Relaxed structures: MgSiN2

In MgSiN2, one Si atom in 8 was replaced by Ni or Te. All runs used one cell of 32 atoms, in which the atoms and the lattice relaxed.

Ni substituting for Si in MgSiN2 (Pna21), 1 in 8, spin-polarized, relaxed in PBEsol (doubtful):
32
Lattice="-5.2722 -0.0161 -4.9614 5.3319 -0.0085 -5.0247 0.0252 -6.5211 -5.0089" pbc="T T T"
N 0.638 -5.529 -12.857
Si -0.333 -4.128 -12.42
N -2.865 -5.918 -10.69
N 2.474 -5.897 -10.704
N -0.191 -3.896 -10.692
Mg 0.538 -5.719 -10.007
Mg -2.146 -4.093 -9.998
Mg 3.187 -4.059 -10.009
Si 0.432 -2.459 -9.934
N 0.301 -2.667 -8.198
N -2.336 -0.653 -8.173
N 0.622 -5.525 -7.919
N -2.037 -4.292 -7.882
N 3.256 -4.311 -7.907
Si 2.311 -5.727 -7.468
Si -0.323 -4.11 -7.452
Mg -3.073 -2.477 -7.502
Mg 2.255 -2.492 -7.519
Mg -0.39 -0.844 -7.464
Si -2.99 -5.704 -7.41
N -0.23 -3.982 -5.714
N -3.201 -2.26 -5.359
N 2.23 -2.25 -5.448
N 4.788 -1.002 -5.397
N -0.592 -0.925 -5.338
Mg 0.485 -5.736 -4.972
Ni 0.428 -2.417 -4.954
Si 3.092 -0.81 -4.952
Si -2.29 -0.824 -4.897
N -2.423 -0.625 -3.168
N 0.193 -2.62 -3.131
Mg -0.46 -0.776 -2.504

Te substituting for Si in MgSiN2 (Pna21), 1 in 8, relaxed in r2SCAN:
32
Lattice="-5.4236 0.1051 -5.0397 5.458 0.0131 -5.0758 0.0739 -6.3622 -4.9812" pbc="T T T"
N 0.743 -5.265 -12.942
Si -0.321 -3.946 -12.436
N 2.576 -5.765 -10.791
N -3.063 -5.638 -10.777
N -0.195 -3.769 -10.705
N -0.489 -0.831 -10.358
Mg 0.563 -5.563 -10.06
Mg 3.273 -3.936 -10.076
Mg -2.116 -3.954 -10.028
Si 0.427 -2.32 -9.976
N 0.34 -2.499 -8.235
N 3.435 -4.248 -7.964
N 0.656 -5.319 -7.921
N -2.034 -4.086 -7.864
Mg -0.511 -0.66 -7.764
Mg 2.377 -2.394 -7.693
Si 2.365 -5.578 -7.486
Si -0.31 -3.906 -7.474
Si -3.007 -5.511 -7.443
Mg -3.128 -2.319 -7.418
N -0.908 -0.765 -5.759
N -0.231 -3.716 -5.704
N 2.539 -2.312 -5.644
N -3.337 -2.167 -5.331
Si 3.196 -0.814 -5.026
Si -2.448 -0.672 -5.034
Mg 0.533 -5.489 -4.924
Te 0.533 -2.026 -4.908
N 2.905 -0.65 -3.304
N -2.403 -0.518 -3.284
N 0.26 -2.58 -2.944
Mg -0.493 -0.711 -2.371

Te substituting for Si in MgSiN2 (Pna21), 1 in 8, relaxed in PBEsol:
32
Lattice="-5.4189 0.1066 -5.045 5.4615 0.0129 -5.0899 0.0787 -6.3811 -4.9903" pbc="T T T"
N 0.749 -5.276 -12.968
Si -0.315 -3.954 -12.459
N 2.58 -5.784 -10.811
N -3.053 -5.652 -10.796
N -0.184 -3.779 -10.722
N -0.474 -0.827 -10.373
Mg 0.571 -5.57 -10.077
Mg 3.279 -3.95 -10.096
Mg -2.108 -3.966 -10.041
Si 0.437 -2.323 -9.997
N 0.348 -2.505 -8.249
N 3.436 -4.265 -7.986
N 0.658 -5.34 -7.941
N -2.033 -4.097 -7.879
Mg -0.501 -0.659 -7.776
Mg 2.389 -2.402 -7.716
Si 2.368 -5.598 -7.504
Si -3.004 -5.526 -7.455
Si -0.305 -3.92 -7.491
Mg -3.124 -2.328 -7.427
N -0.887 -0.75 -5.762
N -0.23 -3.734 -5.717
N 2.559 -2.321 -5.672
N -3.323 -2.174 -5.337
Si 3.2 -0.82 -5.041
Si -2.439 -0.67 -5.04
Mg 0.535 -5.502 -4.93
Te 0.545 -2.042 -4.923
N 2.9 -0.66 -3.313
N -2.403 -0.519 -3.287
N 0.253 -2.581 -2.941
Mg -0.494 -0.711 -2.37
